Monoclinic Pd2Ni3 from first principles

The starting structure is that of Ni (Fm-3m), with 2/5 of the Ni replaced by Pd in one ordered arrangement.

How was it computed?
The geometry is from PBE (VASP, 450 eV cutoff) under symmetry constraints. Values from the machine-learned potential SevenNet-l3i5 follow a separate relaxation.

Computing times, on virtual CPUs of a shared server
Method | k-points | One run
PBE (VASP) | 14×14×14 | 5.6 min on 8 CPUs
SevenNet-l3i5 | n/a | under 1 s on 1 CPU
One run is the wall time to compute the 5-atom cell from scratch, at fixed geometry with those k-points, plus any analysis of its bands, orbitals and charges, which differs between methods.

The density of states is a broadened average over interpolated bands, and can be 20% or more from the value at the Fermi level itself. Bulk Pd2Ni3 was computed with parallel spins. At its relaxed geometry under PBE, one antiparallel start ends about 80 meV per magnetic atom higher, and no other order was tried.

What does the calculation predict?
Formation energy (eV/atom): PBE gives 0.038, SevenNet-l3i5 gives 0.033
Spin moment per atom (μB): PBE gives 0.54
Volume per atom (Å³): PBE gives 12.80, SevenNet-l3i5 gives 12.82
Bulk modulus (GPa): SevenNet-l3i5 gives 184
Density of states at E_F (states/eV per atom): PBE gives 1.62

It has no band gap in PBE, and the states at the Fermi level are mainly Ni d and Pd d.

What is known of its stability?
At 0 K, SevenNet-l3i5 finds no imaginary vibration in a supercell of 80 atoms. In PBE it is unstable against its elements.

Where are the atoms?
Monoclinic, C2/m (No. 12), with a = 8.763 Å, b = 2.668 Å, c = 6.447 Å, β = 121.9°
Ni 4i (0.394, 0, 0.109), 2c (0, 0, 1/2)
Pd 4i (0.191, 0, 0.284)